Relaxed structures: CoCuInSb

The amount of As in CoCuInSb was varied, by putting it in place of one Sb atom in cells of 32 and 16 atoms. In each cell the atoms and the lattice relaxed.

CoCuInSb (Pmn21), relaxed in r2SCAN:
{"group": "Pmn2_1", "cell": {"a": 3.942, "b": 5.052, "c": 7.053}, "sites": [["Co", "2a", 0, 0.2733, 0.7481], ["Cu", "2a", 0, 0.7638, 0.7518], ["In", "2a", 0, 0.9883, 0.4211], ["Sb", "2a", 0, 0.5109, 0.079]]}

As substituting for Sb in CoCuInSb (Pmn21), 12.5% As, relaxed in PBE:
32
Lattice="0 5.1127 -7.0969 0 -5.1017 -7.089 -7.9112 -5.1072 0.0039" pbc="T T T"
Sb -3.993 -2.473 -13.615
Cu -6.026 -3.888 -12.419
Co -1.962 -1.392 -12.418
In 0 -0.102 -11.116
Sb -5.952 -2.597 -10.096
Sb -1.957 -2.599 -10.062
Cu -3.95 -6.311 -8.888
Co -3.951 -3.704 -8.909
Cu -3.962 -1.204 -8.892
Co 0 1.404 -8.862
Co 0 -3.671 -8.741
Cu 0 -1.213 -8.714
In -5.9 -5.018 -7.662
In -2.011 0.09 -7.666
In -2.009 -5.05 -7.643
In -5.902 0.057 -7.647
Sb -3.918 -2.478 -6.522
As 0 -2.504 -6.55
Sb 0 2.599 -6.537
Co -6.104 -6.523 -5.404
Co -1.807 -1.416 -5.408
Cu -5.936 -3.894 -5.306
Cu -1.885 -3.893 -5.326
Co -5.949 -1.398 -5.325
Cu -1.975 1.213 -5.31
In -3.959 -5.172 -4.165
In -3.953 -0.065 -4.169
In 0 -0.003 -4.032
Sb -5.954 -2.605 -2.969
Sb -1.959 -2.602 -3.004
Co -3.96 -3.71 -1.816
Cu 0 -1.201 -1.727

As substituting for Sb in CoCuInSb (Pmn21), 12.5% As, relaxed in r2SCAN:
32
Lattice="0 5.0611 -7.0232 0 -5.051 -7.0159 -7.8214 -5.0561 0.0037" pbc="T T T"
Sb -3.948 -2.45 -13.476
Cu -5.957 -3.847 -12.291
Co -1.939 -1.378 -12.291
In 0 -0.099 -11
Sb -5.884 -2.569 -9.993
Sb -1.936 -2.571 -9.96
Cu -3.906 -6.249 -8.794
Co -3.905 -3.669 -8.816
Cu -3.915 -1.193 -8.797
Co 0 1.388 -8.772
Co 0 -3.636 -8.656
Cu 0 -1.205 -8.626
In -5.835 -4.97 -7.58
In -1.984 -5.003 -7.562
In -5.837 0.053 -7.565
In -1.986 0.086 -7.584
Sb -3.873 -2.456 -6.456
As 0 -2.485 -6.484
Sb 0 2.569 -6.473
Co -1.787 -1.401 -5.351
Co -6.034 -6.457 -5.348
Cu -5.867 -3.853 -5.252
Cu -1.864 -3.852 -5.271
Co -5.882 -1.383 -5.272
Cu -1.955 1.203 -5.256
In -3.913 -5.119 -4.118
In -3.908 -0.063 -4.122
In 0 0.002 -3.988
Sb -1.937 -2.574 -2.973
Sb -5.886 -2.576 -2.941
Co -3.916 -3.674 -1.796
Cu 0 -1.191 -1.712

As substituting for Sb in CoCuInSb (Pmn21), 25% As, relaxed in PBE:
16
Lattice="3.9197 5.1164 -0.0085 3.9197 -5.1164 0.0085 -3.9197 0.0118 -7.0579" pbc="T T T"
As 0 -2.5 -6.53
Sb 0 2.644 -6.484
Co -1.813 -1.415 -5.366
Co 1.813 -1.415 -5.366
Cu 1.862 -3.882 -5.297
Cu 2.058 1.234 -5.305
In 3.92 -0.163 -4.082
In 0 0.046 -4.067
Sb 1.949 -2.607 -2.973
Sb 1.971 2.509 -2.982
Cu 0 -1.205 -1.758
Co 3.92 1.39 -1.777
Co 3.92 -3.678 -1.684
Cu 3.92 -1.231 -1.671
In 1.96 0.068 -0.553
In 5.88 0.068 -0.553

As substituting for Sb in CoCuInSb (Pmn21), 25% As, relaxed in r2SCAN:
16
Lattice="3.8762 5.0665 -0.0071 3.8762 -5.0665 0.0071 -3.8762 0.0099 -6.9796" pbc="T T T"
As 0 -2.49 -6.459
Sb 0 2.619 -6.413
Co -1.791 -1.402 -5.306
Co 1.791 -1.402 -5.306
Cu 1.84 -3.844 -5.24
Cu 2.036 1.223 -5.247
In 3.876 -0.161 -4.035
In 0 0.051 -4.02
Sb 1.927 -2.579 -2.942
Sb 1.949 2.487 -2.949
Co 3.876 1.375 -1.757
Co 3.876 -3.643 -1.67
Cu 0 -1.194 -1.74
Cu 3.876 -1.223 -1.648
In 1.938 0.065 -0.546
In 5.815 0.065 -0.546
